Relaxed structures: VFe2Pt3

Films of VFe2Pt3 were cut with (110) or (101) faces. Each has the bulk's composition, and bare surfaces. Indices refer to the conventional cell of the ordered crystal (P4/mmm). On the tetragonal axes of the simpler crystal in which V and Fe aren't told apart, (110) is of the type {110} and (101) is of the type {301}. The in-plane lattice was held at the bulk's, and all atoms relaxed.

The (110) surface of VFe2Pt3 (P4/mmm), 7.6 Å film, spin-polarized, relaxed in r2SCAN (doubtful):
24
Lattice="11.3372 0 0 0 3.8396 0 0 0 18.7005" pbc="T T F"
V 0 1.92 6.354
Pt 1.911 0 6.495
Pt 5.669 0 6.488
Pt 9.426 0 6.495
Fe 3.829 1.92 6.556
Fe 7.508 1.92 6.556
V 0 0 8.305
Fe 3.792 0 8.373
Fe 7.545 0 8.373
Pt 1.841 1.92 8.398
Pt 5.669 1.92 8.394
Pt 9.496 1.92 8.398
Pt 1.841 0 10.303
Pt 5.669 0 10.306
Pt 9.496 0 10.303
Fe 3.792 1.92 10.327
Fe 7.545 1.92 10.327
V 0 1.92 10.395
Fe 3.829 0 12.145
Fe 7.508 0 12.145
Pt 1.911 1.92 12.206
Pt 5.669 1.92 12.212
Pt 9.426 1.92 12.206
V 0 0 12.346

The (110) surface of VFe2Pt3 (P4/mmm), 7.6 Å film, spin-polarized, relaxed in PBEsol (doubtful):
24
Lattice="11.2415 0 0 0 3.7987 0 0 0 18.7005" pbc="T T F"
Pt 5.621 0 6.538
V 0 1.899 6.499
Pt 1.861 0 6.551
Pt 9.38 0 6.551
Fe 3.774 1.899 6.589
Fe 7.467 1.899 6.589
V 0 0 8.377
Fe 3.76 0 8.369
Fe 7.482 0 8.369
Pt 1.844 1.899 8.401
Pt 5.621 1.899 8.404
Pt 9.398 1.899 8.401
Pt 1.844 0 10.3
Pt 5.621 0 10.297
Pt 9.398 0 10.3
V 0 1.899 10.323
Fe 3.76 1.899 10.332
Fe 7.482 1.899 10.332
Fe 3.774 0 12.112
Fe 7.467 0 12.112
Pt 1.861 1.899 12.149
Pt 9.38 1.899 12.149
V 0 0 12.201
Pt 5.621 1.899 12.162

The (101) surface of VFe2Pt3 (P4/mmm), 10.5 Å film, spin-polarized, relaxed in r2SCAN (doubtful):
24
Lattice="11.6577 0 0 0 2.715 0 0 0 22.5946" pbc="T T F"
Pt 1.556 1.357 6.157
Fe 7.474 0 6.657
Pt 5.336 1.357 7.242
V 11.467 0 7.488
Fe 3.05 0 7.826
Pt 9.283 1.357 8.012
Fe 6.737 0 8.956
Pt 1.203 1.357 9.34
Pt 4.287 1.357 9.825
V 10.553 0 10.003
Pt 8.308 1.357 10.659
Fe 2.519 0 11.217
Fe 5.981 0 11.377
Pt 0.193 1.357 11.935
V 9.605 0 12.592
Pt 4.213 1.357 12.769
Pt 7.298 1.357 13.254
Fe 1.763 0 13.639
Pt 10.875 1.357 14.582
Fe 5.45 0 14.768
V 8.691 0 15.107
Pt 3.165 1.357 15.353
Fe 1.026 0 15.937
Pt 6.944 1.357 16.437

The (101) surface of VFe2Pt3 (P4/mmm), 10.5 Å film, spin-polarized, relaxed in PBEsol:
24
Lattice="11.5579 0 0 0 2.6861 0 0 0 22.5946" pbc="T T F"
Pt 1.467 1.343 6.181
Fe 7.383 0 6.716
Pt 5.242 1.343 7.271
V 11.405 0 7.595
Fe 2.986 0 7.807
Pt 9.231 1.343 8.03
Fe 6.651 0 8.964
Pt 1.2 1.343 9.389
Pt 4.187 1.343 9.829
V 10.451 0 10.05
Pt 8.214 1.343 10.639
Fe 2.499 0 11.287
Fe 5.928 0 11.307
Pt 0.213 1.343 11.955
V 9.534 0 12.544
Pt 4.24 1.343 12.765
Pt 7.227 1.343 13.206
Fe 1.776 0 13.63
Pt 10.754 1.343 14.565
Fe 5.441 0 14.787
V 8.58 0 14.999
Pt 3.186 1.343 15.324
Fe 1.044 0 15.878
Pt 6.96 1.343 16.413
